Computed properties of LiCoCl3 (Cmc21)

LiCoCl3 was derived from AgCoCl3 (Cmc21) by replacing Ag by Li.

We optimised the atoms and lattice with plane-wave r2SCAN+D3(BJ) in VASP, keeping the symmetry. We then ran the hybrid HSE06+D3(BJ) (VASP) on the result. For comparison we relaxed it with rev-vdW-DF2 (VASP).

Computing times, on virtual CPUs of a shared Intel Xeon server
Method | k-points | One run
r2SCAN+D3(BJ) (VASP) | 8×5×8 | not given
rev-vdW-DF2 (VASP) | 8×5×8 | not given
HSE06+D3(BJ) (VASP) | 4×3×4 | not given
PBEsol+DMFT (w2dynamics) | 10×6×10 | 14 min on 8 CPUs
One run is the wall time to compute the 10-atom cell from scratch, at fixed geometry with those k-points, plus any analysis of its bands, orbitals and charges, which differs between methods. DMFT's k-points and times are for primitive cells, which can have fewer atoms, and one run covers its bands and all the iterations of its loop.

The spins were started parallel, and another order may lie lower.

The crystal is orthorhombic (Cmc21). Its primitive cell in POSCAR format:
LiCoCl3
1.0
3.6486 0 0
0 0 6.0477
1.8243 -9.5265 0
Cl Co Li
6 2 2
Direct
0.0559 0.1668 0.8882
0.9441 0.6668 0.1118
0.2827 0.7062 0.4346
0.7173 0.2062 0.5654
0.3855 0.1647 0.2289
0.6145 0.6647 0.7711
0.3876 0.5309 0.2248
0.6124 0.0309 0.7752
0.1767 0.4788 0.6467
0.8233 0.9788 0.3533

Property | Method and value
Band gap (eV) | r2SCAN+D3(BJ) gives 1.57, HSE06+D3(BJ) gives 4.13, rev-vdW-DF2 gives 0.40
Formation energy (eV/atom) | r2SCAN+D3(BJ) gives −1.456, rev-vdW-DF2 gives −1.184
Spin moment per atom (μB) | r2SCAN+D3(BJ) gives 0.60, HSE06+D3(BJ) gives 0.60, rev-vdW-DF2 gives 0.60
Volume per atom (Å³) | r2SCAN+D3(BJ) gives 21.02, rev-vdW-DF2 gives 21.09
Harmonic-mean electron mass (m_e) | r2SCAN+D3(BJ) gives 2.994, rev-vdW-DF2 gives 1.929
Harmonic-mean hole mass (m_e) | r2SCAN+D3(BJ) gives 3.59, rev-vdW-DF2 gives 2.51

In r2SCAN+D3(BJ) the valence edge is mainly Co d; the conduction edge is mainly Co d. Dynamical mean-field theory (PBEsol+DMFT in w2dynamics; U = 8.1 eV and J = 0.88 eV on Co d; a static U of 4 eV on Cl p) describes the paramagnet at 600 K. Such results depend on U and J, and a gap is typically 0.6 eV off. The paramagnet is an insulator, whose states are 69% Co d just below the gap and 92% just above. It has a gap of about 4.8 eV and unscreened d moments of up to 2.9 μB.